Relaxed structures: MnPt3

In MnPt3, every Mn atom was replaced by Sc, Fe or Zn. Each began in the structure of MnPt3, and the atoms and the lattice relaxed within its symmetry.

ZnPt3 (Pm-3m), relaxed in PBEsol (VASP):
{"group": "Pm-3m", "cell": {"a": 3.875}, "sites": [["Pt", "3c", 0, 0.5, 0.5], ["Zn", "1a", 0, 0, 0]]}

ZnPt3 (Pm-3m), held on the lattice of MnPt3, relaxed in PBEsol (VASP):
{"group": "Pm-3m", "cell": {"a": 3.872}, "sites": [["Pt", "3c", 0, 0.5, 0.5], ["Zn", "1a", 0, 0, 0]]}
